Trigonal ZrW3TiC5 from first principles

This crystal was built from ZrTa3TiC5 (R3m; itself made from TaC by substitution) by replacing Ta by W.

VASP relaxed the cell in PBEsol, with PBE PAW potentials (C, Ti_sv, Zr_sv, W_sv), a 520 eV cutoff, Gaussian smearing of 0.1 eV. A copy was also relaxed with the machine-learned potential PET-OMat-S.

Computing times, on virtual CPUs of a shared server
Method | k-points | One run
PBEsol (VASP) | 12×12×12 | 2.8 min on 6 CPUs
r2SCAN (VASP) | 12×12×12 | 3.7 min on 8 CPUs
PET-OMat-S | n/a | under 1 s on 1 CPU
One run is the wall time to compute the 10-atom cell from scratch, at fixed geometry with those k-points, plus any analysis of its bands, orbitals and charges, which differs between methods.

A machine-learned potential finds that this structure, once disturbed, distorts and gains at least 7 meV per atom. The density of states is a broadened average over interpolated bands, and can be 20% or more from the value at the Fermi level itself. The formation energy's elemental references include diamond-cubic C.

Property | Method and value
Formation energy (eV/atom) | PBEsol gives −0.280, PET-OMat-S gives −0.244
Volume per atom (Å³) | PBEsol gives 10.64, PET-OMat-S gives 10.90
Bulk modulus (GPa) | PET-OMat-S gives 294
Density of states at E_F (states/eV per atom) | PBEsol gives 0.43

It has no band gap in PBEsol, and the states at the Fermi level are mainly W d.

At 0 K, PET-OMat-S finds it unstable, with imaginary vibration in a supercell of 40 atoms (down to 82i cm⁻¹).

The crystal is trigonal, R3m (No. 160, hexagonal axes), with a = 3.114 Å, c = 37.989 Å. Its sites are C 3a (0, 0, 0.7022), 3a (0, 0, 0.0998), 3a (0, 0, 0.4980), 3a (0, 0, 0.8962), 3a (0, 0, 0.3041); Ti 3a (0, 0, 0.1977); Zr 3a (0, 0, 0.5993); W 3a (0, 0, 0.0023), 3a (0, 0, 0.4008), 3a (0, 0, 0.7996).